Computed properties of Sc8AgGa2 (C2/m)

The starting structure is a calculated one from the Alexandria database (agm003529938).

Method
PBEsol: plane-wave DFT, gave the structure
HSE06: hybrid DFT, at the PBEsol geometry
PET-OMAD-S: machine-learned potential, relaxed for itself

Computing times, on virtual CPUs of a shared Intel Xeon server
Method | k-points | One run
PBEsol | 7×7×5 | 88 s on 2 CPUs
r2SCAN | 7×7×5 | 66 s on 2 CPUs
HSE06 | 7×7×5 | 96 s on 12 CPUs
HSE12 | 7×7×5 | 1.7 min on 12 CPUs
PET-OMAD-S | n/a | under 1 s on 1 CPU
One run is the wall time to compute the 11-atom cell from scratch, at fixed geometry with those k-points, plus any analysis of its bands, orbitals and charges, which differs between methods.

HSE06 tends to make a metal's bands too wide and its moments too large, so a GGA is often nearer to measurement. The density of states is a broadened average over interpolated bands, and can be 20% or more from the value at the Fermi level itself.

Properties
Property | Method and value
Formation energy (eV/atom) | PBEsol gives −0.266, PET-OMAD-S gives −0.274
Volume per atom (Å³) | PBEsol gives 21.25, PET-OMAD-S gives 21.29
Bulk modulus (GPa) | PBEsol gives 67, PET-OMAD-S gives 60
Density of states within 0.4 eV of E_F (states/eV per atom) | PBEsol gives 1.27, HSE06 gives 0.78
Shear modulus (GPa) | PBEsol gives 18, PET-OMAD-S gives 20
Debye temperature from elasticity (K) | PBEsol gives 247, PET-OMAD-S gives 263

It has no band gap in PBEsol, and the states at the Fermi level are mainly Sc d. It has none in HSE06 or HSE12 either.

Stability
At 0 K, PBEsol finds no imaginary vibration at the zone centre.

Structure
The crystal is monoclinic (C2/m). Its primitive cell in extended XYZ format, in Å:
11
Lattice="8.2242 -2.3059 0.0667 8.2242 2.3059 0.0667 -1.5763 0 6.1509" pbc="T T T"
Sc 0.812 0 2.879
Sc 14.06 0 3.406
Sc 1.169 0 5.916
Sc 13.703 0 0.368
Sc 3.83 0 4.371
Sc 11.042 0 1.914
Sc 7.457 0 1.539
Sc 7.415 0 4.745
Ga 4.655 0 1.732
Ga 10.217 0 4.553
Ag 0 0 0